Ca4NiMoO8 (Cmmm)

The starting structure is that of Sr4FeMoO8 (Cmmm), with Fe replaced by Ni, and Sr replaced by Ca.

Method
VASP relaxed the atoms and the lattice in PBE+U, with PBE PAW potentials (O, Ca_pv, Ni_pv, Mo_pv), a 520 eV cutoff, Gaussian smearing of 0.05 eV, U = 6.2 eV on Ni d, U = 4.38 eV on Mo d and 4×3×3 k-points along the computed cell's own vectors. r2SCAN was run once at that geometry, with no U, from the same starting spins. The spins are collinear and spin–orbit coupling is left out, so no moment has an orbital part. An atom's moment is the part within a sphere round it, so the atoms' moments needn't add up to the cell's. In a test, such moments on V to Ni lay typically 0.2 to 0.4 μB from measured ordered moments. In a test, a search of spin orders like the one below ended with antiparallel spins for three in four known antiferromagnets, and with parallel ones for seven in eight ferromagnets.

Computing times, on virtual CPUs of a shared Intel Xeon server
Method | k-points | Work | Runs | Total CPU time
PBE+U (VASP) | 4×3×3 | 1 cell of 28 atoms, relaxed | 7 | 4.6 h
r2SCAN (VASP) | 4×3×3 | 1 cell of 28 atoms, fixed geometry | 1 | 1.7 h
A total includes any relaxation, mostly from another method's geometry, and further runs for band edges, spin states, other properties or references, whose cells and meshes can differ.

A machine-learned potential finds that the relaxed structure, once disturbed, distorts and gains about 44 meV per atom or more. The PBE+U formation energy is against the pure elements, each relaxed by the same method but with no U on Ni or Mo. It includes the fitted corrections of Wang et al. (2021) that the Materials Project uses: −0.687 eV for each O, −2.541 eV for each Ni and −3.202 eV for each Mo. In a test on known compounds, such values lay typically 0.05 eV per atom from measured enthalpies, and over 0.18 in one case of ten. It doesn't show whether the crystal is stable against other compounds.

Results
Property | Method and value
Net spin moment of the 28-atom cell | PBE+U gives 0.00 μB, r2SCAN gives 0.00 μB
Formation energy | PBE+U gives −2.672 eV/atom
Volume | PBE+U gives 12.85 Å³ per atom

In PBE+U the state given has antiparallel spins that cancel, and a gap at the computed k-points. Its spins started with sizes of 3 μB on Ni. The cell was doubled to hold this order. The crystal was first relaxed from a start with parallel spins, and two other patterns of signs were then tried at that geometry. The lower lay 1 meV per atom of Ni below the first state, so it was relaxed in its turn and is the one given. The first had parallel spins, with a net moment of 4.00 μB for this cell. So small a difference leaves the true order open. The relaxation kept the symmetry of the atoms and their starting spins. Any distortions of under 0.02 Å were then averaged out.

Structure
The crystal is orthorhombic (Cmmm). Its 28-atom cell in POSCAR format:
Ca4NiMoO8
1.0
-2.721 6.0711 0
-5.4419 0 -5.4464
-5.4419 0 5.4464
O Ca Ni Mo
16 8 2 2
Direct
0.657 0.5857 0.5857
0.671 0.5822 0.0822
0.329 0.4178 0.9178
0.343 0.9143 0.9143
0 0.7427 0.0018
0 0.2573 0.9982
0 0.5018 0.2427
0 0.4982 0.7573
0.657 0.0857 0.0857
0.671 0.0822 0.5822
0.329 0.9178 0.4178
0.343 0.4143 0.4143
0 0.2427 0.5018
0 0.7573 0.4982
0 0.0018 0.7427
0 0.9982 0.2573
0.3018 0.6746 0.6746
0.2926 0.6769 0.1769
0.7074 0.3231 0.8231
0.6982 0.8254 0.8254
0.3018 0.1746 0.1746
0.2926 0.1769 0.6769
0.7074 0.8231 0.3231
0.6982 0.3254 0.3254
0 0 0
0 0.5 0.5
0 0.5 0
0 0 0.5

Spin moments in μB, in the same order of atoms:
PBE+U: −0.04 0.00 0.00 0.04 0.03 0.03 −0.03 −0.03 0.04 0.00 0.00 −0.04 −0.03 −0.03 0.03 0.03 −0.01 0.00 0.00 0.01 0.01 0.00 0.00 −0.01 1.77 −1.77 0.00 0.00
r2SCAN: −0.07 0.00 0.00 0.07 0.05 0.05 −0.05 −0.05 0.07 0.00 0.00 −0.07 −0.05 −0.05 0.05 0.05 −0.02 0.00 0.00 0.02 0.02 0.00 0.00 −0.02 1.66 −1.66 0.00 0.00